Cubic Ti6Co16SiAs6 from first principles

The starting structure is that of Ti6Ni16Si7 (Fm-3m), with Ni replaced by Co, and the Si on one of its sites replaced by As.

Method
VASP relaxed the atoms and the lattice in PBE, with PBE PAW potentials (Si, Ti_pv, Co, As), a 520 eV cutoff, Gaussian smearing of 0.1 eV and 4×4×4 k-points along the computed cell's own vectors. The spins are collinear and spin–orbit coupling is left out, so no moment has an orbital part. An atom's moment is the part within a sphere round it, so the atoms' moments needn't add up to the cell's.

Computing times, on virtual CPUs of a shared Intel Xeon server
Method | k-points | Work | Runs | Total CPU time
PBE (VASP) | 4×4×4 | 1 cell of 29 atoms, relaxed | 2 | 96 min
A total includes any relaxation, mostly from another method's geometry, and further runs for band edges, spin states, other properties or references, whose cells and meshes can differ.

The PBE formation energy is against the pure elements, each relaxed by the same method, and has no fitted corrections. In a test on known compounds, such values lay typically 0.05 eV per atom from measured enthalpies, and over 0.18 in one case of ten. It doesn't show whether the crystal is stable against other compounds.

Structure
The crystal is cubic (Fm-3m). Its 29-atom cell in fractional coordinates:
a, b, c = 7.953, 7.953, 7.953 Å; α, β, γ = 60°, 60°, 60°
Si 0 0 0
Ti 0.2999 0.7001 0.2999
Ti 0.7001 0.7001 0.2999
Ti 0.2999 0.2999 0.7001
Ti 0.2999 0.7001 0.7001
Ti 0.7001 0.2999 0.2999
Ti 0.7001 0.2999 0.7001
Co 0.0037 0.6654 0.6654
Co 0.3346 0.3346 0.3346
Co 0.6478 0.1174 0.1174
Co 0.1174 0.6478 0.1174
Co 0.1174 0.1174 0.6478
Co 0.8826 0.3522 0.8826
Co 0.8826 0.8826 0.3522
Co 0.3522 0.8826 0.8826
Co 0.1174 0.1174 0.1174
Co 0.6654 0.6654 0.0037
Co 0.6654 0.0037 0.6654
Co 0.3346 0.3346 0.9963
Co 0.3346 0.9963 0.3346
Co 0.9963 0.3346 0.3346
Co 0.6654 0.6654 0.6654
Co 0.8826 0.8826 0.8826
As 0.5 0 0.5
As 0 0.5 0.5
As 0.5 0 0
As 0 0.5 0
As 0.5 0.5 0
As 0 0 0.5

Spin moments in μB, in the same order of atoms:
PBE: 0.00 0.00 0.00 0.00 0.00 0.00 0.00 0.00 0.00 0.00 0.00 0.00 0.00 0.00 0.00 0.00 0.00 0.00 0.00 0.00 0.00 0.00 0.00 0.00 0.00 0.00 0.00 0.00 0.00

Results
Property | Method and value
Net spin moment of the 29-atom cell | PBE gives 0.00 μB
Formation energy | PBE gives −0.448 eV/atom
Volume | PBE gives 12.26 Å³ per atom

In PBE the state given has no atom with a moment of 0.1 μB or more, and no gap or one of under 0.1 eV. Its spins started with sizes of 2.5 μB on Co. The crystal was relaxed from a start with parallel spins. No antiparallel start was tried, and one might keep its moments. The relaxation kept the symmetry of the atoms and their starting spins. Any distortions of under 0.02 Å were then averaged out.